Magnetic moments of MnTi2As2O10 (P21/c)

The starting structure is that of MgTi2P2O10 (P21/c), with Mg replaced by Mn, and P replaced by As.

Method
VASP relaxed the atoms and the lattice in PBE+U, with PBE PAW potentials (O, Ti_pv, Mn_pv, As), a 520 eV cutoff, Gaussian smearing of 0.05 eV, U = 3.9 eV on Mn d and 4×3×4 k-points along the computed cell's own vectors. r2SCAN was run once at that geometry, with no U, from the same starting spins. The spins are collinear and spin–orbit coupling is left out, so no moment has an orbital part. An atom's moment is the part within a sphere round it, so the atoms' moments needn't add up to the cell's. In a test, such moments on V to Ni lay typically 0.2 to 0.4 μB from measured ordered moments. In a test, a search of spin orders like the one below ended with antiparallel spins for three in four known antiferromagnets, and with parallel ones for seven in eight ferromagnets.

Computing times, on virtual CPUs of a shared Intel Xeon server
Method | k-points | Work | Runs | Total CPU time
PBE+U (VASP) | 4×3×4 | 1 cell of 30 atoms, relaxed | 3 | 2.2 h
r2SCAN (VASP) | 4×3×4 | 1 cell of 30 atoms, fixed geometry | 1 | 94 min
A total includes any relaxation, mostly from another method's geometry, and further runs for band edges, spin states, other properties or references, whose cells and meshes can differ.

The PBE+U formation energy is against the pure elements, each relaxed by the same method but with no U on Mn. It includes the fitted corrections of Wang et al. (2021) that the Materials Project uses: −0.687 eV for each O and −1.668 eV for each Mn. In a test on known compounds, such values lay typically 0.05 eV per atom from measured enthalpies, and over 0.18 in one case of ten. It doesn't show whether the crystal is stable against other compounds.

Structure
The crystal is monoclinic, P21/c (No. 14), with a = 7.618 Å, b = 7.832 Å, c = 7.666 Å, β = 118.7°. These and the sites are of the conventional cell, and the computed one has 30 atoms.

Element | Site | Position | Spin moment in PBE+U (μB) | Spin moment in r2SCAN (μB)
O | 4e | 0.5471, 0.2463, 0.4136 | 0.00 | 0.00
O | 4e | 0.0480, 0.7455, 0.3996 | 0.01 | 0.02
O | 4e | 0.2511, 0.5037, 0.1918 | 0.00 | 0.01
O | 4e | 0.2306, 0.0134, 0.3112 | 0.01 | 0.02
O | 4e | 0.2314, 0.3300, 0.4997 | 0.00 | 0.01
Ti | 4e | 0.2634, 0.2775, 0.2964 | 0.04 | 0.05
Mn | 2a | 0, 0, 0 | 4.61 | 4.53
As | 4e | 0.7520, 0.3824, 0.0000 | 0.01 | 0.01

Results
Property | Method and value
Net spin moment of the 30-atom cell | PBE+U gives 10.00 μB, r2SCAN gives 10.00 μB
Formation energy | PBE+U gives −2.477 eV/atom
Volume | PBE+U gives 13.37 Å³ per atom

In PBE+U the state given has parallel spins, and a gap at the computed k-points. Its spins started with sizes of 0.6 μB on Ti and 5 μB on Mn. The crystal was first relaxed from a start with parallel spins, and one other pattern of signs was then tried at that geometry. The first state is the one given. The other had antiparallel spins that cancel, and lay within 1 meV per atom of Mn of it, above or below. So small a difference leaves the true order open. The relaxation kept the symmetry of the atoms and their starting spins. Any distortions of under 0.02 Å were then averaged out.